Relaxed structures: Cr4MoN3

In Cr4MoN3, every Cr atom was replaced by Zr or Hf. Each began in the structure of Cr4MoN3, and the atoms and the lattice relaxed within its symmetry.

Cr4MoN3 (P63/mmc), spin-polarized, relaxed in r2SCAN (VASP):
{"group": "P6_3/mmc", "cell": {"a": 2.91, "c": 23.027}, "sites": [["Cr", "4e", 0, 0, 0.1496], ["Cr", "4f", "1/3", "2/3", 0.0511], ["Mo", "2c", "1/3", "2/3", 0.25], ["N", "2a", 0, 0, 0], ["N", "4f", "1/3", "2/3", 0.6044]]}

Cr4MoN3 (P63/mmc), spin-polarized, relaxed in PBEsol (VASP):
{"group": "P6_3/mmc", "cell": {"a": 2.864, "c": 21.91}, "sites": [["Cr", "4e", 0, 0, 0.1505], ["Cr", "4f", "1/3", "2/3", 0.0533], ["Mo", "2c", "1/3", "2/3", 0.25], ["N", "2a", 0, 0, 0], ["N", "4f", "1/3", "2/3", 0.6065]]}

Cr4MoN3 (P63/mmc), spin-polarized, relaxed in mBEEF (VASP):
{"group": "P6_3/mmc", "cell": {"a": 2.902, "c": 23.101}, "sites": [["Cr", "4e", 0, 0, 0.149], ["Cr", "4f", "1/3", "2/3", 0.051], ["Mo", "2c", "1/3", "2/3", 0.25], ["N", "2a", 0, 0, 0], ["N", "4f", "1/3", "2/3", 0.6039]]}

Zr4MoN3 (P63/mmc), unstable to distortion according to a learned potential, relaxed in PBEsol (VASP):
{"group": "P6_3/mmc", "cell": {"a": 3.187, "c": 24.98}, "sites": [["Mo", "2c", "1/3", "2/3", 0.25], ["N", "2a", 0, 0, 0], ["N", "4f", "1/3", "2/3", 0.6063], ["Zr", "4e", 0, 0, 0.1592], ["Zr", "4f", "1/3", "2/3", 0.0538]]}

Zr4MoN3 (P63/mmc), unstable to distortion according to a learned potential, relaxed in mBEEF (VASP):
{"group": "P6_3/mmc", "cell": {"a": 3.229, "c": 24.532}, "sites": [["Mo", "2c", "1/3", "2/3", 0.25], ["N", "2a", 0, 0, 0], ["N", "4f", "1/3", "2/3", 0.6064], ["Zr", "4e", 0, 0, 0.1635], ["Zr", "4f", "1/3", "2/3", 0.0547]]}

Hf4MoN3 (P63/mmc), unstable to distortion according to a learned potential, relaxed in PBEsol (VASP):
{"group": "P6_3/mmc", "cell": {"a": 3.141, "c": 24.814}, "sites": [["Hf", "4e", 0, 0, 0.1586], ["Hf", "4f", "1/3", "2/3", 0.0534], ["Mo", "2c", "1/3", "2/3", 0.25], ["N", "2a", 0, 0, 0], ["N", "4f", "1/3", "2/3", 0.6051]]}

Hf4MoN3 (P63/mmc), unstable to distortion according to a learned potential, relaxed in mBEEF (VASP):
{"group": "P6_3/mmc", "cell": {"a": 3.163, "c": 24.395}, "sites": [["Hf", "4e", 0, 0, 0.1622], ["Hf", "4f", "1/3", "2/3", 0.0539], ["Mo", "2c", "1/3", "2/3", 0.25], ["N", "2a", 0, 0, 0], ["N", "4f", "1/3", "2/3", 0.6051]]}
